Cubic GdRu4Sb12 from first principles

The starting structure is that of EuOs4Sb12 (Im-3), with Eu replaced by Gd, and Os replaced by Ru.

Method
VASP relaxed the atoms and the lattice in PBE+U, with PBE PAW potentials (Ru_pv, Sb, Gd), a 520 eV cutoff, Gaussian smearing of 0.1 eV, U = 6 eV on Gd f and 4×4×4 k-points along the computed cell's own vectors. The spins are collinear and spin–orbit coupling is left out, so no moment has an orbital part. An atom's moment is the part within a sphere round it, so the atoms' moments needn't add up to the cell's.

Computing times, on virtual CPUs of a shared Intel Xeon server
Method | k-points | Work | Runs | Total CPU time
PBE+U (VASP) | 4×4×4 | 1 cell of 17 atoms, relaxed | 2 | 62 min
A total includes any relaxation, mostly from another method's geometry, and further runs for band edges, spin states, other properties or references, whose cells and meshes can differ.

The PBE+U formation energy is against the pure elements, each relaxed by the same method, and has no fitted corrections. In a test on known compounds, such values lay typically 0.05 eV per atom from measured enthalpies, and over 0.18 in one case of ten. It doesn't show whether the crystal is stable against other compounds.

Structure
The crystal is cubic (Im-3). Its 17-atom cell in POSCAR format:
GdRu4Sb12
1.0
-4.6891 4.6891 4.6891
4.6891 -4.6891 4.6891
4.6891 4.6891 -4.6891
Ru Sb Gd
4 12 1
Direct
0.5 0.5 0.5
0 0.5 0
0.5 0 0
0 0 0.5
0.3388 0.1577 0.4965
0.3388 0.8423 0.1811
0.6612 0.1577 0.8189
0.8189 0.6612 0.1577
0.1577 0.4965 0.3388
0.5035 0.6612 0.8423
0.8423 0.1811 0.3388
0.6612 0.8423 0.5035
0.1811 0.3388 0.8423
0.1577 0.8189 0.6612
0.4965 0.3388 0.1577
0.8423 0.5035 0.6612
0 0 0

Spin moments in μB, in the same order of atoms:
PBE+U: −0.04 −0.04 −0.04 −0.04 −0.01 −0.01 −0.01 −0.01 −0.01 −0.01 −0.01 −0.01 −0.01 −0.01 −0.01 −0.01 6.93

Results
Property | Method and value
Net spin moment of the 17-atom cell | PBE+U gives 6.91 μB
Formation energy | PBE+U gives −0.281 eV/atom
Volume | PBE+U gives 24.26 Å³ per atom

In PBE+U the state given has parallel spins, and no gap or one of under 0.1 eV. Its spins started with sizes of 7 μB on Gd. The crystal was relaxed from a start with parallel spins. No other order was tried, so the true one is left open. The relaxation kept the symmetry of the atoms and their starting spins. Any distortions of under 0.02 Å were then averaged out.